Orthorhombic Si7Ge3Sn4 from first principles

The starting structure is that of Si (Fd-3m), with 2/7 of the Si replaced by Sn and 3/14 of the Si replaced by Ge in one ordered arrangement.

Method
Structure relaxed by r2SCAN in the program VASP. Relaxed separately: PBEsol (VASP) and the machine-learned potential PET-OMat-S.

Computing times, on virtual CPUs of a shared AMD EPYC server
Method | k-points | One run
r2SCAN (VASP) | 8×8×8 | 5.7 min on 16 CPUs
PBEsol (VASP) | 8×8×8 | 3.6 min on 16 CPUs
PET-OMat-S | n/a | under 1 s on 1 CPU
One run is the wall time to compute the 14-atom cell from scratch, at fixed geometry with those k-points, plus any analysis of its bands, orbitals and charges, which differs between methods.

The density of states is a broadened average over interpolated bands, and can be 20% or more from the value at the Fermi level itself.

Structure
The crystal is orthorhombic (Imm2). Its primitive cell in fractional coordinates:
a, b, c = 4.078, 4.11, 20.647 Å; α, β, γ = 95.71°, 84.33°, 90°
Si 0.601 0.899 0.798
Si 0.0696 0.9304 0.8608
Si 0.7422 0.7578 0.5156
Si 0.2109 0.7891 0.5782
Si 0.3185 0.1815 0.3631
Si 0.9384 0.0616 0.1231
Si 0.0383 0.4617 0.9233
Ge 0.1785 0.3215 0.6431
Ge 0.4712 0.0288 0.0575
Ge 0.5055 0.4945 0.9889
Sn 0.6389 0.3611 0.7223
Sn 0.7803 0.2197 0.4394
Sn 0.901 0.599 0.1981
Sn 0.3557 0.6443 0.2886

Properties
Property | Method and value
Formation energy (eV/atom) | r2SCAN gives 0.121, PBEsol gives 0.108, PET-OMat-S gives 0.119
Volume per atom (Å³) | r2SCAN gives 24.48, PBEsol gives 24.31, PET-OMat-S gives 25.15
Bulk modulus (GPa) | PET-OMat-S gives 60
Density of states within 0.4 eV of E_F (states/eV per atom) | r2SCAN gives 0.06, PBEsol gives 0.10

It has no band gap in r2SCAN.

Stability
At 0 K, PET-OMat-S finds no imaginary vibration in a supercell of 56 atoms. In r2SCAN it is unstable against its elements.